Relaxed structures: NaIn2GaI4

One point defect at a time was put into NaIn2GaI4: Na vacancy; I-on-Na antisite. The perfect cell has 32 atoms. Its lattice was held, and the atoms relaxed.

A neutral Na vacancy in NaIn2GaI4 (P2/m), 32-atom cell, relaxed in PBEsol:
{"group": "C2/m", "cell": {"a": 16.119, "b": 18.586, "c": 9.431, "beta": 124.78}, "sites": [["Ga", "8j", 0.2462, 0.1235, 0.9997], ["I", "4i", 0.2436, 0, 0.2314], ["I", "4i", 0.2443, 0.5, 0.2334], ["I", "8j", 0.0054, 0.3759, 0.7716], ["I", "8j", 0.0065, 0.1269, 0.7658], ["I", "8j", 0.243, 0.2505, 0.2328], ["In", "2c", 0, 0, 0.5], ["In", "2d", 0, 0.5, 0.5], ["In", "4h", 0, 0.2489, 0.5], ["In", "8j", 0.2461, 0.1235, 0.4908], ["Na", "2b", 0, 0.5, 0], ["Na", "4g", 0, 0.2489, 0]]}

A neutral I-on-Na antisite in NaIn2GaI4 (P2/m), 32-atom cell, spin-polarized, relaxed in PBEsol:
{"group": "C2/m", "cell": {"a": 16.119, "b": 18.586, "c": 9.431, "beta": 124.78}, "sites": [["Ga", "8j", 0.2485, 0.3733, 0.0024], ["I", "2a", 0, 0, 0], ["I", "4i", 0.2358, 0.5, 0.7505], ["I", "4i", 0.2454, 0.5, 0.2302], ["I", "8j", 0.0005, 0.3812, 0.2322], ["I", "8j", 0.0125, 0.1432, 0.7427], ["I", "8j", 0.2422, 0.2496, 0.2354], ["In", "2c", 0, 0, 0.5], ["In", "2d", 0, 0.5, 0.5], ["In", "4h", 0, 0.2624, 0.5], ["In", "8j", 0.2418, 0.1236, 0.4928], ["Na", "2b", 0, 0.5, 0], ["Na", "4g", 0, 0.2478, 0]]}
